Relaxed structures: ZrGeO4

In ZrGeO4, one Zr atom in 4 was replaced by Na, Ag or Pb. All runs used one cell of 24 atoms, in which the atoms and the lattice relaxed.

Na substituting for Zr in ZrGeO4 (C2/c), 1 in 4, spin-polarized, relaxed in r2SCAN (VASP):
24
Lattice="-2.5124 -2.4896 -5.2755 2.5124 2.4896 -5.2755 4.9018 -4.8541 0" pbc="T T T"
O 3.802 -3.338 -9.683
O 1.277 -1.575 -9.712
Na -0.031 -2.458 -7.91
Ge 2.482 0.031 -7.908
Ge 2.42 -4.885 -7.535
O 3.251 -3.352 -7.106
O 1.608 -1.162 -6.919
O 3.733 -5.855 -6.201
O 1.107 -3.916 -6.201
O 5.729 -3.526 -6.154
O 4.137 -1.266 -6.154
Ge 4.857 -4.804 -5.309
Zr 2.403 -2.347 -5.299
Zr 2.56 2.41 -5.299
O 3.551 -3.944 -4.407
O 1.174 -0.852 -4.437
O 6.159 -2.918 -3.57
O 3.706 -1.874 -3.57
O 1.245 -3.305 -3.539
O -1.307 -1.612 -3.539
Zr 2.42 -4.885 -2.652
O 4.102 -3.929 -1.831
O 0.843 -1.265 -1.643
Ge 2.496 -2.478 -0.034

Na substituting for Zr in ZrGeO4 (C2/c), 1 in 4, spin-polarized, relaxed in PBEsol (VASP) (doubtful: it relaxed to a cell whose proportions differ from the given one's by over 8%):
24
Lattice="-2.5015 -2.5162 -5.232 2.5015 2.5162 -5.232 4.8434 -4.8682 0" pbc="T T T"
O 3.749 -3.277 -9.637
O 1.272 -1.531 -9.568
Ge 2.462 0.041 -7.806
Ge 2.382 -4.909 -7.523
O 3.216 -3.365 -7.065
O 1.552 -1.114 -6.792
O 3.674 -5.887 -6.163
O 1.089 -3.931 -6.163
O 5.685 -3.501 -6.097
O 4.082 -1.285 -6.097
Ge 0.023 0.005 -5.318
Zr 2.391 -2.375 -5.238
Zr 2.532 2.457 -5.238
O 3.516 -4.025 -4.405
O 1.149 -0.903 -4.336
O 6.101 -2.923 -3.579
O 3.665 -1.863 -3.579
O 1.246 -3.315 -3.493
O -1.326 -1.636 -3.493
Zr 2.382 -4.909 -2.641
Na 2.462 0.041 -2.625
O 4.05 -3.937 -1.833
O 0.87 -1.32 -1.56
Ge 2.399 -2.439 -0.086

Ag substituting for Zr in ZrGeO4 (C2/c), 1 in 4, spin-polarized, relaxed in r2SCAN (VASP):
24
Lattice="-2.4277 -2.455 -5.3762 2.4277 2.455 -5.3762 4.8478 -4.9026 0" pbc="T T T"
O 1.203 -1.582 -9.946
O 3.71 -3.37 -9.826
Ge 2.426 0.002 -8.012
Ge 2.422 -4.904 -7.948
O 3.288 -3.577 -7.164
O 1.549 -1.317 -7.163
O 0.957 -3.756 -6.192
O 5.725 -3.556 -6.249
O 3.974 -1.343 -6.249
O -0.96 -1.15 -6.192
Ge 4.818 -4.809 -5.399
Zr 2.344 -2.493 -5.393
Zr -2.348 -2.413 -5.393
Ge 4.881 -0.09 -5.399
O 1.221 -0.869 -4.569
O 3.562 -3.984 -4.449
O 6.129 -3.267 -3.562
O 3.57 -1.632 -3.562
O 1.291 -3.294 -3.532
O -1.294 -1.612 -3.532
Ag 2.426 0.002 -3.039
Zr 2.422 -4.904 -2.688
O 3.984 -3.776 -1.787
O 0.874 -1.134 -1.787

Ag substituting for Zr in ZrGeO4 (C2/c), 1 in 4, spin-polarized, relaxed in PBEsol (VASP) (doubtful: it relaxed to a cell whose proportions differ from the given one's by over 8%):
24
Lattice="-2.4222 -2.4548 -5.337 2.4222 2.4548 -5.337 4.8348 -4.9002 0" pbc="T T T"
O 1.199 -1.571 -9.865
O 3.702 -3.37 -9.742
Ge 2.415 -4.903 -7.875
Ge 2.42 0.002 -7.945
O 3.289 -3.566 -7.099
O 1.527 -1.321 -7.099
O 0.974 -3.769 -6.165
O 5.723 -3.555 -6.218
O 3.951 -1.34 -6.218
O -0.979 -1.136 -6.165
Ge 4.807 -4.806 -5.362
Ge 4.867 -0.089 -5.362
Zr 2.343 -2.494 -5.346
Zr -2.348 -2.411 -5.346
O 1.218 -0.88 -4.528
O 3.55 -3.98 -4.405
O 6.108 -3.268 -3.551
O 3.567 -1.627 -3.551
O 1.287 -3.298 -3.516
O -1.292 -1.607 -3.516
Ag 2.42 0.002 -3.016
Zr 2.415 -4.903 -2.672
O 3.963 -3.785 -1.762
O 0.89 -1.129 -1.762

Pb substituting for Zr in ZrGeO4 (C2/c), 1 in 4, relaxed in r2SCAN (VASP):
24
Lattice="-2.4448 -2.4445 -5.3673 2.4448 2.4445 -5.3673 4.8935 -4.893 0" pbc="T T T"
O 3.756 -3.289 -9.858
O 1.17 -1.563 -9.893
Ge 2.448 -4.892 -8.028
O 3.293 -3.579 -7.185
O 1.632 -1.289 -7.147
O 0.888 -3.629 -6.214
O 5.732 -3.573 -6.239
O -0.886 -1.262 -6.214
O 4.053 -1.321 -6.239
Zr 2.439 -7.322 -5.367
Ge 4.896 -4.872 -5.365
Zr 2.457 -2.462 -5.367
Ge 4.889 -0.023 -5.365
O 3.585 -4.05 -4.491
O 1.277 -0.884 -4.525
O 6.166 -3.272 -3.599
O 3.619 -1.623 -3.599
O 1.326 -3.283 -3.541
O -1.324 -1.608 -3.541
Zr 2.448 -4.892 -2.684
Ge 0.001 -2.446 -2.709
Pb 2.446 -0.001 -2.683
O 4.047 -3.76 -1.818
O 0.814 -1.158 -1.779

Pb substituting for Zr in ZrGeO4 (C2/c), 1 in 4, relaxed in PBEsol (VASP) (doubtful: it relaxed to a cell whose proportions differ from the given one's by over 8%):
24
Lattice="-2.4414 -2.4405 -5.339 2.4414 2.4405 -5.339 4.889 -4.8871 0" pbc="T T T"
O 3.756 -3.29 -9.797
O 1.173 -1.546 -9.828
Ge 2.446 -4.886 -7.983
Pb 0.002 -2.442 -8.006
O 3.297 -3.57 -7.139
O 1.627 -1.283 -7.091
O 0.9 -3.63 -6.192
O 5.732 -3.565 -6.216
O -0.897 -1.254 -6.192
O 4.043 -1.325 -6.216
Zr 2.435 -7.31 -5.339
Ge 4.894 -4.864 -5.335
Zr 2.457 -2.462 -5.339
Ge 4.881 -0.026 -5.335
O 3.578 -4.041 -4.458
O 1.272 -0.898 -4.489
O 6.154 -3.276 -3.599
O 3.621 -1.615 -3.599
O 1.331 -3.285 -3.531
O -1.328 -1.599 -3.531
Zr 2.446 -4.886 -2.671
Ge 0.002 -2.442 -2.699
O 4.037 -3.761 -1.8
O 0.817 -1.16 -1.752
